Relaxed structures: Ga4AlBAs4Sb2

In Ga4AlBAs4Sb2, every As atom was replaced by N or P. Each began in the structure of Ga4AlBAs4Sb2, and the atoms and the lattice relaxed within its symmetry.

Ga4AlBAs4Sb2 (Cm), relaxed in r2SCAN:
{"group": "Cm", "cell": {"a": 6.965, "b": 12.011, "c": 6.963, "beta": 109.07}, "sites": [["Al", "2a", 0.0126, 0, 0.9875], ["As", "4b", 0.113, 0.3509, 0.3832], ["As", "4b", 0.1254, 0.1715, 0.8791], ["B", "2a", 0.0113, 0.5, 0.4867], ["Ga", "4b", 0.4933, 0.3231, 0.5067], ["Ga", "4b", 0.494, 0.1679, 0.007], ["Sb", "2a", 0.1164, 0.5, 0.8378], ["Sb", "2a", 0.1583, 0, 0.3859]]}

Ga4AlBN4Sb2 (Cm), relaxed in PBEsol:
{"group": "Cm", "cell": {"a": 6.125, "b": 10.037, "c": 6.096, "beta": 112.53}, "sites": [["Al", "2a", 0.0615, 0, 0.9352], ["B", "2a", 0.0538, 0.5, 0.4474], ["Ga", "4b", 0.4713, 0.2962, 0.524], ["Ga", "4b", 0.4767, 0.1939, 0.0294], ["N", "4b", 0.1092, 0.3547, 0.3856], ["N", "4b", 0.1246, 0.1768, 0.8799], ["Sb", "2a", 0.1217, 0.5, 0.8488], ["Sb", "2a", 0.1495, 0, 0.3807]]}

Ga4AlBP4Sb2 (Cm), relaxed in PBEsol:
{"group": "Cm", "cell": {"a": 6.763, "b": 11.619, "c": 6.763, "beta": 109.02}, "sites": [["Al", "2a", 0.0198, 0, 0.9804], ["B", "2a", 0.0186, 0.5, 0.4791], ["Ga", "4b", 0.488, 0.3181, 0.5091], ["Ga", "4b", 0.492, 0.1719, 0.0123], ["P", "4b", 0.1115, 0.3523, 0.3842], ["P", "4b", 0.1267, 0.1733, 0.8783], ["Sb", "2a", 0.1165, 0.5, 0.8367], ["Sb", "2a", 0.1586, 0, 0.3862]]}

Ga4AlBP4Sb2 (Cm), held on the lattice of Ga4AlBAs4Sb2, relaxed in r2SCAN:
{"group": "Cm", "cell": {"a": 6.965, "b": 12.012, "c": 6.963, "beta": 109.08}, "sites": [["Al", "2a", 0.0191, 0, 0.9806], ["B", "2a", 0.0188, 0.5, 0.4793], ["Ga", "4b", 0.4905, 0.3192, 0.5108], ["Ga", "4b", 0.4908, 0.1718, 0.0094], ["P", "4b", 0.1113, 0.3519, 0.3842], ["P", "4b", 0.1254, 0.1722, 0.8797], ["Sb", "2a", 0.1175, 0.5, 0.8379], ["Sb", "2a", 0.1587, 0, 0.3841]]}

Ga4AlBP4Sb2 (Cm), held on the lattice of Ga4AlBAs4Sb2, relaxed in PBEsol:
{"group": "Cm", "cell": {"a": 6.942, "b": 11.976, "c": 6.942, "beta": 109.0}, "sites": [["Al", "2a", 0.0193, 0, 0.9804], ["B", "2a", 0.0191, 0.5, 0.4789], ["Ga", "4b", 0.4899, 0.3187, 0.5107], ["Ga", "4b", 0.4909, 0.1716, 0.0101], ["P", "4b", 0.1109, 0.3527, 0.3844], ["P", "4b", 0.1256, 0.1727, 0.8796], ["Sb", "2a", 0.1168, 0.5, 0.836], ["Sb", "2a", 0.1603, 0, 0.3851]]}
